Magnetic moments of In2SnV3O8 (Cc)

The starting structure is that of Li2SnV3O8 (Cc), with Li replaced by In.

Method
VASP relaxed the atoms and the lattice in PBE+U, with PBE PAW potentials (O, V_pv, In_d, Sn_d), a 520 eV cutoff, Gaussian smearing of 0.05 eV, U = 3.25 eV on V d and 4×4×2 k-points along the computed cell's own vectors. r2SCAN was run once at that geometry, with no U, from the same starting spins. The spins are collinear and spin–orbit coupling is left out, so no moment has an orbital part. An atom's moment is the part within a sphere round it, so the atoms' moments needn't add up to the cell's. In a test, such moments on V to Ni lay typically 0.2 to 0.4 μB from measured ordered moments. In a test, a search of spin orders like the one below ended with antiparallel spins for three in four known antiferromagnets, and with parallel ones for seven in eight ferromagnets.

Computing times, on virtual CPUs of a shared Intel Xeon server
Method | k-points | Work | Runs | Total CPU time
PBE+U (VASP) | 4×4×2 | 1 cell of 28 atoms, relaxed | 10 | 8.6 h
r2SCAN (VASP) | 4×4×2 | 1 cell of 28 atoms, fixed geometry | 1 | 2.5 h
A total includes any relaxation, mostly from another method's geometry, and further runs for band edges, spin states, other properties or references, whose cells and meshes can differ.

The relaxed crystal lies within 0.1 Å of the higher symmetry P63mc. In a test of crystals so near a higher symmetry, about one in twenty had stopped over 1 meV per atom short of its minimum. In a metal, r2SCAN tends to overstate moments. The PBE+U formation energy is against the pure elements, each relaxed by the same method but with no U on V. It includes the fitted corrections of Wang et al. (2021) that the Materials Project uses: −0.687 eV for each O and −1.700 eV for each V. In a test on known compounds, such values lay typically 0.05 eV per atom from measured enthalpies, and over 0.18 in one case of ten. It doesn't show whether the crystal is stable against other compounds.

Structure
The crystal is monoclinic (Cc). Its 28-atom cell in fractional coordinates:
a, b, c = 6.26, 6.287, 10.637 Å; α, β, γ = 89.79°, 90.1°, 120.14°
O 0.3309 0.1683 0.5953
O 0.5188 0.477 0.3472
O 0.6659 0.3318 0.1019
O 0.0043 0.0082 0.2976
O 0.9957 0.0038 0.7976
O 0.831 0.6696 0.5951
O 0.518 0.0367 0.345
O 0.9598 0.4775 0.3479
O 0.1689 0.8385 0.0951
O 0.8343 0.1636 0.5979
O 0.0401 0.5177 0.8479
O 0.4811 0.9581 0.8472
O 0.3341 0.6659 0.6019
O 0.1657 0.3293 0.0979
O 0.4819 0.5186 0.845
O 0.6691 0.8374 0.0953
V 0.3533 0.1744 0.2144
V 0.8217 0.1744 0.2145
V 0.1733 0.8259 0.7145
V 0.6467 0.821 0.7144
V 0.8267 0.6526 0.2145
V 0.1783 0.3527 0.7145
In 0.6667 0.3296 0.9033
In 0.0002 0.001 0.987
In 0.9998 0.0008 0.487
In 0.3333 0.6629 0.4033
Sn 0.6674 0.3349 0.4922
Sn 0.3326 0.6675 0.9922

Spin moments in μB, in the same order of atoms:
PBE+U: 0.00 0.00 0.02 0.01 −0.01 0.00 0.04 0.00 0.00 −0.02 0.00 0.00 −0.02 0.02 −0.04 0.00 −2.39 −2.41 −2.62 2.40 2.62 2.42 0.00 0.01 −0.01 0.00 0.01 −0.01
r2SCAN: 0.00 0.01 −0.01 −0.01 0.01 0.00 −0.04 0.00 0.00 0.01 0.00 −0.01 0.01 −0.01 0.04 0.00 2.31 2.32 2.50 −2.31 −2.50 −2.32 0.00 −0.01 0.01 0.00 −0.01 0.01

Results
Property | Method and value
Net spin moment of the 28-atom cell | PBE+U gives 0.01 μB, r2SCAN gives 0.00 μB
Formation energy | PBE+U gives −2.021 eV/atom
Volume | PBE+U gives 12.93 Å³ per atom

In PBE+U the state given has antiparallel spins that cancel, and no gap or one of under 0.1 eV. Its spins started with sizes of 3 μB on V. The crystal was first relaxed from a start with parallel spins, and two other patterns of signs were then tried at that geometry. The lower lay 57 meV per atom of V below the first state, so it was relaxed in its turn and is the one given. The first had parallel spins, with a net moment of 16.78 μB for this cell. An order that wasn't tried may lie lower. The relaxation kept the symmetry of the atoms and their starting spins. Any distortions of under 0.02 Å were then averaged out.